Relaxed structures: MgAg

The amount of Zn in MgAg was varied, by putting it in place of one Mg atom in cells of 32, 16 and 8 atoms. In each cell the atoms and the lattice relaxed.

Zn substituting for Mg in MgAg (R-3m), 6.25% Zn, relaxed in PBEsol (VASP):
{"group": "R-3m", "cell": {"a": 12.034, "c": 13.688}, "sites": [["Ag", "3b", 0, 0, 0.5], ["Ag", "9d", 0, 0.5, 0.5], ["Ag", "18g", 0, 0.2519, 0.5], ["Ag", "18h", 0.0817, 0.1634, 0.1659], ["Mg", "9e", 0, 0.5, 0], ["Mg", "18f", 0, 0.2449, 0], ["Mg", "18h", 0.084, 0.168, 0.6663], ["Zn", "3a", 0, 0, 0]]}

Zn substituting for Mg in MgAg (R-3m), 12.5% Zn, relaxed in PBEsol (VASP):
{"group": "R-3m", "cell": {"a": 5.977, "c": 27.413}, "sites": [["Ag", "6c", 0, 0, 0.2496], ["Ag", "18h", 0.0035, 0.5018, 0.749], ["Mg", "3b", 0, 0, 0.5], ["Mg", "9d", 0, 0.5, 0.5], ["Mg", "9e", 0, 0.5, 0], ["Zn", "3a", 0, 0, 0]]}

Zn substituting for Mg in MgAg (R-3m), 25% Zn, relaxed in PBEsol (VASP):
{"group": "R-3m", "cell": {"a": 5.922, "c": 13.645}, "sites": [["Ag", "3b", 0, 0, 0.5], ["Ag", "9d", 0, 0.5, 0.5], ["Mg", "9e", 0, 0.5, 0], ["Zn", "3a", 0, 0, 0]]}
